Relaxed structures: InGaAl2O6

A uniaxial stress strained InGaAl2O6 along [11-20]. Positive strain is tensile. The atoms and the rest of the lattice relaxed, so that the only stress is the imposed one.

InGaAl2O6 (R3), -3% uniaxial strain along [11-20], relaxed in PBE (VASP):
10
Lattice="2.4463 -1.5015 4.5269 -0.0117 2.9425 4.5136 -2.4709 -1.5022 4.5401" pbc="T T T"
Al -0.001 0.008 2.063
In 0.01 -0.041 4.996
O 0.892 -1.826 5.628
O -1.959 0.056 5.644
O 1.012 1.687 5.622
O -0.951 -1.401 7.845
O 1.574 -0.194 7.825
O -0.693 1.493 7.845
Al -0.024 -0.02 8.795
Ga -0.042 -0.069 11.639

InGaAl2O6 (R3), -1.5% uniaxial strain along [11-20], relaxed in PBE (VASP):
10
Lattice="2.4904 -1.4812 4.5111 -0.006 2.9346 4.5054 -2.5029 -1.4814 4.5179" pbc="T T T"
Al 0 0.004 2.052
In 0.005 -0.019 4.984
O 0.912 -1.797 5.61
O -1.979 0.069 5.618
O 1.041 1.69 5.607
O -0.958 -1.373 7.815
O 1.611 -0.175 7.805
O -0.692 1.502 7.815
Al -0.012 -0.009 8.764
Ga -0.021 -0.032 11.604

InGaAl2O6 (R3), +1.5% uniaxial strain along [11-20], relaxed in PBE (VASP):
10
Lattice="2.5795 -1.4474 4.486 0.007 2.9192 4.49 -2.5659 -1.4476 4.4782" pbc="T T T"
Al 0 -0.004 2.031
In -0.004 0.017 4.962
O 0.948 -1.748 5.58
O -2.019 0.089 5.572
O 1.096 1.691 5.582
O -0.962 -1.33 7.762
O 1.691 -0.142 7.771
O -0.683 1.512 7.761
Al 0.012 0.007 8.708
Ga 0.022 0.028 11.541

InGaAl2O6 (R3), +3% uniaxial strain along [11-20], relaxed in PBE (VASP):
10
Lattice="2.6248 -1.4325 4.4762 0.0148 2.9122 4.483 -2.5967 -1.4333 4.4596" pbc="T T T"
Al -0.001 -0.007 2.021
In -0.007 0.033 4.953
O 0.965 -1.726 5.568
O -2.038 0.097 5.551
O 1.122 1.691 5.571
O -0.958 -1.311 7.74
O -0.675 1.516 7.737
O 1.735 -0.129 7.757
Al 0.025 0.014 8.683
Ga 0.045 0.054 11.513

InGaAl2O6 (R3), +3% uniaxial strain along [11-20], other dimensions held, relaxed in PBE (VASP):
10
Lattice="2.6107 -1.4634 4.4975 0 2.9268 4.4975 -2.6107 -1.4634 4.4975" pbc="T T T"
Al -0.005 -0.008 2.031
In -0.017 0.011 4.972
O 0.944 -1.763 5.602
O -2.052 0.082 5.594
O 1.101 1.685 5.596
O -0.983 -1.354 7.792
O 1.71 -0.157 7.794
O -0.702 1.507 7.782
Al 0 -0.012 8.729
Ga 0.005 0.01 11.571
